Crystal record: Ag2MnGe2O6 (Fdd2)

The starting structure is that of Na2ZnSi2O6 (Fdd2), with Zn replaced by Mn, Na replaced by Ag, and Si replaced by Ge.

Method
VASP relaxed the atoms and the lattice in PBE+U, with PBE PAW potentials (O, Mn_pv, Ge_d, Ag), a 520 eV cutoff, Gaussian smearing of 0.05 eV, U = 3.9 eV on Mn d and 4×4×4 k-points along the computed cell's own vectors. r2SCAN was run once at that geometry, with no U, from the same starting spins. The spins are collinear and spin–orbit coupling is left out, so no moment has an orbital part. An atom's moment is the part within a sphere round it, so the atoms' moments needn't add up to the cell's. In a test, such moments on V to Ni lay typically 0.2 to 0.4 μB from measured ordered moments. In a test, a search of spin orders like the one below ended with antiparallel spins for three in four known antiferromagnets, and with parallel ones for seven in eight ferromagnets.

Computing times, on virtual CPUs of a shared server
Method | k-points | Work | Runs | Total CPU time
PBE+U (VASP) | 4×4×4 | 1 cell of 22 atoms, relaxed | 3 | 88 min
r2SCAN (VASP) | 4×4×4 | 1 cell of 22 atoms, fixed geometry | 1 | 57 min
A total includes any relaxation, mostly from another method's geometry, and further runs for band edges, spin states, other properties or references, whose cells and meshes can differ.

The PBE+U formation energy is against the pure elements, each relaxed by the same method but with no U on Mn. It includes the fitted corrections of Wang et al. (2021) that the Materials Project uses: −0.687 eV for each O and −1.668 eV for each Mn. In a test on known compounds, such values lay typically 0.05 eV per atom from measured enthalpies, and over 0.18 in one case of ten. It doesn't show whether the crystal is stable against other compounds.

Structure
The crystal is orthorhombic (Fdd2). Its 22-atom cell in POSCAR format:
Ag2MnGe2O6
1.0
-4.092 0 -3.8295
4.092 0 -3.8295
-4.092 -11.1254 0
O Mn Ge Ag
12 2 4 4
Direct
0.1093 0.7374 0.0338
0.7374 0.1093 0.9662
0.4536 0.8932 0.5338
0.8932 0.4536 0.4662
0.024 0.019 0.2802
0.019 0.024 0.7198
0.4888 0.0543 0.7802
0.0543 0.4888 0.2198
0.5072 0.7754 0.1582
0.7754 0.5072 0.8418
0.4154 0.3672 0.3418
0.3672 0.4154 0.6582
0.776 0.776 0
0.526 0.526 0.5
0.1871 0.7591 0.1695
0.7591 0.1871 0.8305
0.3397 0.1066 0.6695
0.1066 0.3397 0.3305
0.6644 0.3451 0.152
0.3451 0.6644 0.848
0.9431 0.5664 0.652
0.5664 0.9431 0.348

Spin moments in μB, in the same order of atoms:
PBE+U: 0.02 0.02 0.02 0.02 0.01 0.01 0.01 0.01 0.02 0.02 0.02 0.02 4.58 4.58 0.02 0.02 0.02 0.02 0.01 0.01 0.01 0.01
r2SCAN: 0.04 0.04 0.04 0.04 0.01 0.01 0.01 0.01 0.04 0.04 0.04 0.04 4.47 4.47 0.02 0.02 0.02 0.02 0.01 0.01 0.01 0.01

Results
Property | Method and value
Net spin moment of the 22-atom cell | PBE+U gives 10.00 μB, r2SCAN gives 9.99 μB
Formation energy | PBE+U gives −1.587 eV/atom
Volume | PBE+U gives 15.85 Å³ per atom

In PBE+U the state given has parallel spins, and a gap at the computed k-points. Its spins started with sizes of 5 μB on Mn. The crystal was first relaxed from a start with parallel spins, and one other pattern of signs was then tried at that geometry. The first state is the one given. The other had antiparallel spins that cancel, and lay within 1 meV per atom of Mn of it, above or below. So small a difference leaves the true order open. The relaxation kept the symmetry of the atoms and their starting spins. Any distortions of under 0.02 Å were then averaged out.